Relaxed structures: Ga8Se5S3

In Ga8Se5S3, one Ga atom in 24 (site 7 of 8) was replaced by Si, Fe or Zn. All runs used one cell of 48 atoms, in which the atoms and the lattice relaxed.

Ga8Se5S3 (P3m1), relaxed in PBE+D3(BJ) (GPAW):
{"group": "P3m1", "cell": {"a": 3.716, "c": 31.489}, "sites": [["Ga", "1a", 0, 0, 0.0391], ["Ga", "1a", 0, 0, 0.4571], ["Ga", "1a", 0, 0, 0.5352], ["Ga", "1a", 0, 0, 0.9613], ["Ga", "1b", "1/3", "2/3", 0.2172], ["Ga", "1b", "1/3", "2/3", 0.2951], ["Ga", "1c", "2/3", "1/3", 0.7062], ["Ga", "1c", "2/3", "1/3", 0.784], ["S", "1a", 0, 0, 0.3283], ["S", "1c", "2/3", "1/3", 0.424], ["S", "1c", "2/3", "1/3", 0.5684], ["Se", "1a", 0, 0, 0.1786], ["Se", "1a", 0, 0, 0.6677], ["Se", "1a", 0, 0, 0.8226], ["Se", "1b", "1/3", "2/3", 0.0777], ["Se", "1b", "1/3", "2/3", 0.9227]]}

Si substituting for Ga (site 7 of 8) in Ga8Se5S3 (P3m1), 1 in 24, relaxed in PBE+D3(BJ) (GPAW):
{"group": "P31m", "cell": {"a": 6.429, "c": 31.343}, "sites": [["Ga", "1a", 0, 0, 0.0368], ["Ga", "1a", 0, 0, 0.4648], ["Ga", "1a", 0, 0, 0.5432], ["Ga", "2b", "1/3", "2/3", 0.0395], ["Ga", "2b", "1/3", "2/3", 0.4648], ["Ga", "2b", "1/3", "2/3", 0.5432], ["Ga", "2b", "1/3", "2/3", 0.9618], ["Ga", "3c", 0, 0.3337, 0.215], ["Ga", "3c", 0, 0.3337, 0.2932], ["Ga", "3c", 0, 0.6656, 0.784], ["Ga", "3c", 0, 0.6658, 0.7057], ["S", "1a", 0, 0, 0.6727], ["S", "2b", "1/3", "2/3", 0.6723], ["S", "3c", 0, 0.3333, 0.5766], ["S", "3c", 0, "1/3", 0.4313], ["Se", "1a", 0, 0, 0.1762], ["Se", "1a", 0, 0, 0.3318], ["Se", "1a", 0, 0, 0.8226], ["Se", "2b", "1/3", "2/3", 0.1759], ["Se", "2b", "1/3", "2/3", 0.332], ["Se", "2b", "1/3", "2/3", 0.8234], ["Se", "3c", 0, 0.6714, 0.077], ["Se", "3c", 0, 0.6794, 0.9216], ["Si", "1a", 0, 0, 0.9583]]}

Fe substituting for Ga (site 7 of 8) in Ga8Se5S3 (P3m1), 1 in 24, spin-polarized, relaxed in PBE+D3(BJ) (GPAW):
{"group": "P31m", "cell": {"a": 6.446, "c": 31.184}, "sites": [["Fe", "1a", 0, 0, 0.9537], ["Ga", "1a", 0, 0, 0.0335], ["Ga", "1a", 0, 0, 0.4647], ["Ga", "1a", 0, 0, 0.5435], ["Ga", "2b", "1/3", "2/3", 0.0406], ["Ga", "2b", "1/3", "2/3", 0.4647], ["Ga", "2b", "1/3", "2/3", 0.5435], ["Ga", "2b", "1/3", "2/3", 0.9621], ["Ga", "3c", 0, 0.334, 0.214], ["Ga", "3c", 0, 0.334, 0.2926], ["Ga", "3c", 0, 0.6657, 0.7849], ["Ga", "3c", 0, 0.6659, 0.7062], ["S", "1a", 0, 0, 0.6731], ["S", "2b", "1/3", "2/3", 0.6726], ["S", "3c", 0, 0.3333, 0.5768], ["S", "3c", 0, 0.3333, 0.4312], ["Se", "1a", 0, 0, 0.1756], ["Se", "1a", 0, 0, 0.3312], ["Se", "1a", 0, 0, 0.8233], ["Se", "2b", "1/3", "2/3", 0.1751], ["Se", "2b", "1/3", "2/3", 0.3315], ["Se", "2b", "1/3", "2/3", 0.8239], ["Se", "3c", 0, 0.6639, 0.9231], ["Se", "3c", 0, 0.6735, 0.0772]]}

Zn substituting for Ga (site 7 of 8) in Ga8Se5S3 (P3m1), 1 in 24, spin-polarized, relaxed in PBE+D3(BJ) (GPAW):
{"group": "P31m", "cell": {"a": 6.461, "c": 30.992}, "sites": [["Ga", "1a", 0, 0, 0.0361], ["Ga", "1a", 0, 0, 0.4645], ["Ga", "1a", 0, 0, 0.5439], ["Ga", "2b", "1/3", "2/3", 0.0391], ["Ga", "2b", "1/3", "2/3", 0.4645], ["Ga", "2b", "1/3", "2/3", 0.5439], ["Ga", "2b", "1/3", "2/3", 0.9599], ["Ga", "3c", 0, 0.3337, 0.292], ["Ga", "3c", 0, 0.3337, 0.2129], ["Ga", "3c", 0, 0.6665, 0.7861], ["Ga", "3c", 0, 0.6665, 0.7068], ["S", "1a", 0, 0, 0.6733], ["S", "2b", "1/3", "2/3", 0.6732], ["S", "3c", 0, 0.3333, 0.4309], ["S", "3c", 0, 0.3333, 0.5772], ["Se", "1a", 0, 0, 0.1743], ["Se", "1a", 0, 0, 0.3308], ["Se", "1a", 0, 0, 0.8247], ["Se", "2b", "1/3", "2/3", 0.174], ["Se", "2b", "1/3", "2/3", 0.331], ["Se", "2b", "1/3", "2/3", 0.8249], ["Se", "3c", 0, 0.6629, 0.923], ["Se", "3c", 0, 0.6686, 0.0774], ["Zn", "1a", 0, 0, 0.9576]]}
